Relaxed structures: Ta3Ru4Cu

In Ta3Ru4Cu, every Ru atom was replaced by Co, Ni or Pt. Each began in the structure of Ta3Ru4Cu, and the atoms and the lattice relaxed within its symmetry.

Ta3Ni4Cu (Pmmm), relaxed in r2SCAN (VASP):
{"group": "Pmmm", "cell": {"a": 3.678, "b": 3.746, "c": 7.75}, "sites": [["Cu", "1c", 0, 0, 0.5], ["Ni", "1f", 0.5, 0.5, 0], ["Ni", "1h", 0.5, 0.5, 0.5], ["Ni", "2s", 0.5, 0, 0.2649], ["Ta", "1a", 0, 0, 0], ["Ta", "2r", 0, 0.5, 0.2551]]}

Ta3Pt4Cu (Pmmm), held on the lattice of Ta3Ru4Cu, relaxed in PBEsol (VASP):
{"group": "Pmmm", "cell": {"a": 3.247, "b": 4.261, "c": 8.559}, "sites": [["Cu", "1c", 0, 0, 0.5], ["Pt", "1f", 0.5, 0.5, 0], ["Pt", "1h", 0.5, 0.5, 0.5], ["Pt", "2s", 0.5, 0, 0.278], ["Ta", "1a", 0, 0, 0], ["Ta", "2r", 0, 0.5, 0.2436]]}
